Relaxed structures: Cu3Ni5

In Cu3Ni5, every Ni atom was replaced by Fe or Pd. Each began in the structure of Cu3Ni5, and the atoms and the lattice relaxed within its symmetry.

Cu3Pd5 (I4/mmm), relaxed in PBE (VASP):
{"group": "I4/mmm", "cell": {"a": 5.48, "c": 7.558}, "sites": [["Cu", "2a", 0, 0, 0], ["Cu", "4c", 0, 0.5, 0], ["Pd", "2b", 0, 0, 0.5], ["Pd", "8f", 0.25, 0.25, 0.25]]}

Cu3Pd5 (I4/mmm), held on the lattice of Cu3Ni5, relaxed in PBE (VASP):
{"group": "I4/mmm", "cell": {"a": 5.013, "c": 7.154}, "sites": [["Cu", "2b", 0, 0, 0.5], ["Cu", "4c", 0, 0.5, 0], ["Pd", "2a", 0, 0, 0], ["Pd", "8f", 0.25, 0.25, 0.25]]}
